Relaxed structures: NbAlB4

Biaxial strain was applied to NbAlB4 in the (100) plane. Positive strain is tensile. Indices refer to the conventional cell of the ordered crystal (Pmmm). On the hexagonal axes of the simpler crystal in which Al and Nb aren't told apart, (100) is of the type {11-20}. The atoms and the rest of the lattice relaxed, so that the only stress is the imposed one.

NbAlB4 (Pmmm), -1.2% biaxial strain in the (100) plane, relaxed in PBE (Quantum ESPRESSO):
{"group": "Pmmm", "cell": {"a": 3.057, "b": 3.271, "c": 5.22}, "sites": [["Al", "1d", 0.5, 0, 0.5], ["B", "2r", 0, 0.5, 0.3376], ["B", "2t", 0.5, 0.5, 0.1713], ["Nb", "1a", 0, 0, 0]]}

NbAlB4 (Pmmm), +1.2% biaxial strain in the (100) plane, relaxed in PBE (Quantum ESPRESSO):
{"group": "Pmmm", "cell": {"a": 3.03, "b": 3.35, "c": 5.347}, "sites": [["Al", "1d", 0.5, 0, 0.5], ["B", "2r", 0, 0.5, 0.3376], ["B", "2t", 0.5, 0.5, 0.1702], ["Nb", "1a", 0, 0, 0]]}

NbAlB4 (Pmmm), +2.4% biaxial strain in the (100) plane, relaxed in PBE (Quantum ESPRESSO):
{"group": "Pmmm", "cell": {"a": 3.017, "b": 3.39, "c": 5.41}, "sites": [["Al", "1d", 0.5, 0, 0.5], ["B", "2r", 0, 0.5, 0.3375], ["B", "2t", 0.5, 0.5, 0.1698], ["Nb", "1a", 0, 0, 0]]}

NbAlB4 (Pmmm), +2.4% biaxial strain in the (100) plane, other dimensions held, relaxed in PBE (Quantum ESPRESSO):
{"group": "Pmmm", "cell": {"a": 3.043, "b": 3.39, "c": 5.41}, "sites": [["Al", "1d", 0.5, 0, 0.5], ["B", "2r", 0, 0.5, 0.3374], ["B", "2t", 0.5, 0.5, 0.1699], ["Nb", "1a", 0, 0, 0]]}
